Relaxed structures: LaPt4Zn6

One point defect at a time was put into LaPt4Zn6: Zn vacancy (12-fold site); Pt vacancy (10-fold site). The perfect cell has 33 atoms. Its lattice was held, and the atoms relaxed.

LaPt4Zn6 (P-6m2), relaxed in r2SCAN:
{"group": "P-6m2", "cell": {"a": 7.299, "c": 4.038}, "sites": [["La", "1a", 0, 0, 0], ["Pt", "1c", "1/3", "2/3", 0], ["Pt", "3k", 0.4005, 0.2002, 0.5], ["Zn", "3j", 0.5354, 0.0708, 0], ["Zn", "3k", 0.2037, 0.4073, 0.5]]}

LaPt4Zn6 (P-6m2), relaxed in PBEsol:
{"group": "P-6m2", "cell": {"a": 7.246, "c": 4.021}, "sites": [["La", "1a", 0, 0, 0], ["Pt", "1e", "2/3", "1/3", 0], ["Pt", "3k", 0.2007, 0.4014, 0.5], ["Zn", "3j", 0.071, 0.5355, 0], ["Zn", "3k", 0.4069, 0.2034, 0.5]]}

A neutral Zn vacancy (12-fold site) in LaPt4Zn6 (P-6m2), 33-atom cell, relaxed in r2SCAN:
32
Lattice="7.2985 0 -4.0385 3.6493 -6.3207 4.0385 -3.6493 -6.3207 -4.0385" pbc="T T T"
Zn 5.084 -9.723 -4.034
Pt 7.261 -8.436 -4.047
La 3.763 -6.393 -3.974
Zn -0.003 -5.87 -4.023
Zn 1.451 -3.367 -4.024
Zn 5.834 -3.367 -4.023
Pt 2.174 -11.403 -2.02
Pt 5.105 -11.352 -1.996
Zn -0.02 -10.09 -2.039
Zn 7.25 -10.008 -1.991
Pt 3.66 -8.86 -2.01
Zn -1.398 -7.59 -2.046
Zn 1.435 -7.631 -2.004
Zn 8.643 -7.596 -2.048
Pt 1.475 -5.065 -2.019
Pt 5.854 -5.061 -2.029
Pt 8.734 -5.066 -2.042
Pt -1.479 -5.03 -2.018
Zn 3.677 -3.748 -2.034
Pt -0.032 -2.524 -2.021
Pt 7.313 -2.502 -2.018
Zn 2.225 -1.315 -1.993
Zn 5.079 -1.258 -2
La 3.769 -6.383 -0.064
Zn 2.184 -9.69 -0.016
Pt 7.287 -8.391 0.008
La 10.926 -6.308 0
Zn -0.008 -5.894 -0.014
Zn 7.313 -5.862 -0.005
Zn 1.433 -3.383 -0.016
Zn 5.859 -3.383 0
Pt 3.654 -2.11 0

A neutral Zn vacancy (12-fold site) in LaPt4Zn6 (P-6m2), 33-atom cell, relaxed in PBEsol:
32
Lattice="7.246 0 -4.0213 3.623 -6.2752 4.0213 -3.623 -6.2752 -4.0213" pbc="T T T"
Zn 5.043 -9.665 -4.023
Pt 7.188 -8.359 -4.015
La 3.726 -6.353 -3.965
Zn -0.004 -5.832 -4.003
Zn 1.428 -3.352 -3.997
Zn 5.773 -3.349 -4.001
Pt 2.171 -11.306 -2.004
Pt 5.066 -11.275 -1.984
Zn -0.014 -10.009 -2.014
Zn 7.199 -9.943 -1.985
Pt 3.663 -8.787 -2.001
Zn 1.431 -7.583 -1.983
Zn -1.396 -7.535 -2.046
Zn 8.587 -7.539 -2.037
Pt 5.818 -5.054 -2.02
Pt -1.465 -4.988 -2.017
Pt 1.465 -5.029 -2.011
Pt 8.675 -5.025 -2.038
Zn 3.659 -3.723 -2.038
Pt -0.036 -2.513 -2.005
Pt 7.254 -2.502 -2.017
Zn 2.205 -1.299 -1.976
Zn 5.038 -1.258 -2.008
La 3.742 -6.326 -0.057
Zn 2.164 -9.6 -0.02
Pt 7.21 -8.321 -0.006
La 10.847 -6.262 0
Zn -0.006 -5.836 -0.024
Zn 7.268 -5.81 0.002
Zn 1.426 -3.356 -0.019
Zn 5.832 -3.367 0
Pt 3.64 -2.102 0

A neutral Pt vacancy (10-fold site) in LaPt4Zn6 (P-6m2), 33-atom cell, relaxed in r2SCAN:
32
Lattice="7.2985 0 -4.0385 3.6493 -6.3207 4.0385 -3.6493 -6.3207 -4.0385" pbc="T T T"
La 3.695 -6.36 -4.115
Zn 5.115 -9.732 -4.036
Zn 0.01 -5.869 -3.999
Zn 1.399 -3.402 -4.002
Zn 5.877 -3.385 -4.035
Pt 3.628 -2.144 -4.029
Pt 8.724 -5.058 -2.071
Pt 2.186 -11.385 -2.025
Pt 5.093 -11.347 -1.967
Zn -0.027 -10.081 -1.999
Zn 7.288 -10.044 -2.044
Pt 3.626 -8.793 -2.031
Zn -1.4 -7.602 -2.037
Zn 1.392 -7.623 -2.033
Zn 5.881 -7.609 -2.019
Zn 8.693 -7.61 -1.994
Pt -1.448 -5.05 -2.021
Pt 5.779 -5.065 -2.007
Zn 3.649 -3.714 -2.005
Pt 0 -2.542 -2.017
Pt 7.303 -2.521 -2.013
Zn 2.234 -1.307 -2.002
Zn 5.067 -1.257 -2.04
Zn 2.221 -9.718 -0.004
Pt 0.021 -8.391 -0.01
Zn 7.336 -5.884 -0.003
Zn -0.003 -5.832 -0.036
Zn 1.438 -3.395 -0.04
Zn 5.884 -3.397 0
Pt 3.663 -2.115 0
La 0.001 -0.001 0
La 3.706 -6.341 0.077

A neutral Pt vacancy (10-fold site) in LaPt4Zn6 (P-6m2), 33-atom cell, relaxed in PBEsol:
32
Lattice="7.246 0 -4.0213 3.623 -6.2752 4.0213 -3.623 -6.2752 -4.0213" pbc="T T T"
La 3.677 -6.321 -4.106
Zn 5.076 -9.647 -4.013
Zn 0.031 -5.831 -3.968
Zn 1.384 -3.407 -3.973
Zn 5.823 -3.356 -4.024
Pt 3.585 -2.136 -4.007
Pt 2.187 -11.298 -2.003
Pt 5.049 -11.271 -1.972
Zn -0.01 -10.003 -1.984
Zn 7.231 -9.973 -2.043
Pt 3.592 -8.735 -2.011
Zn -1.394 -7.552 -2.042
Zn 5.832 -7.55 -2.011
Zn 8.629 -7.551 -1.978
Zn 1.389 -7.498 -2.025
Pt -1.437 -5.012 -2.016
Pt 5.738 -5.019 -2.011
Pt 8.663 -5.012 -2.049
Zn 3.564 -3.729 -1.996
Pt -0.001 -2.524 -2.005
Pt 7.255 -2.521 -2.018
Zn 2.22 -1.291 -1.979
Zn 5.035 -1.265 -2.037
Zn 1.442 -3.387 -0.054
Zn 2.195 -9.64 0.003
Pt 0.02 -8.312 -0.014
La 10.866 -6.273 0
Zn 0.02 -5.771 -0.049
Zn 7.269 -5.847 -0.008
Zn 5.853 -3.379 0
Pt 3.652 -2.108 0
La 3.689 -6.299 0.085
